Relaxed structures: LiMnNbO4

In LiMnNbO4, every Mn atom was replaced by Co or Zn. Each began in the structure of LiMnNbO4, and the atoms and the lattice relaxed within its symmetry.

LiZnNbO4 (P4322), relaxed in PBE (VASP):
{"group": "P4_322", "cell": {"a": 6.094, "c": 8.616}, "sites": [["Li", "4a", 0, 0.2338, 0.5], ["Nb", "4c", 0.2528, 0.2528, 0.125], ["O", "8d", 0.0013, 0.2535, 0.2465], ["O", "8d", 0.255, 0.4978, 0.5039], ["Zn", "4b", 0.2389, 0.5, 0.75]]}

LiZnNbO4 (P4322), held on the lattice of LiMnNbO4, relaxed in PBE (VASP):
{"group": "P4_322", "cell": {"a": 6.154, "c": 8.695}, "sites": [["Li", "4a", 0, 0.2325, 0.5], ["Nb", "4c", 0.2532, 0.2532, 0.125], ["O", "8d", 0.002, 0.2551, 0.2443], ["O", "8d", 0.2567, 0.4996, 0.9956], ["Zn", "4b", 0.2394, 0.5, 0.75]]}
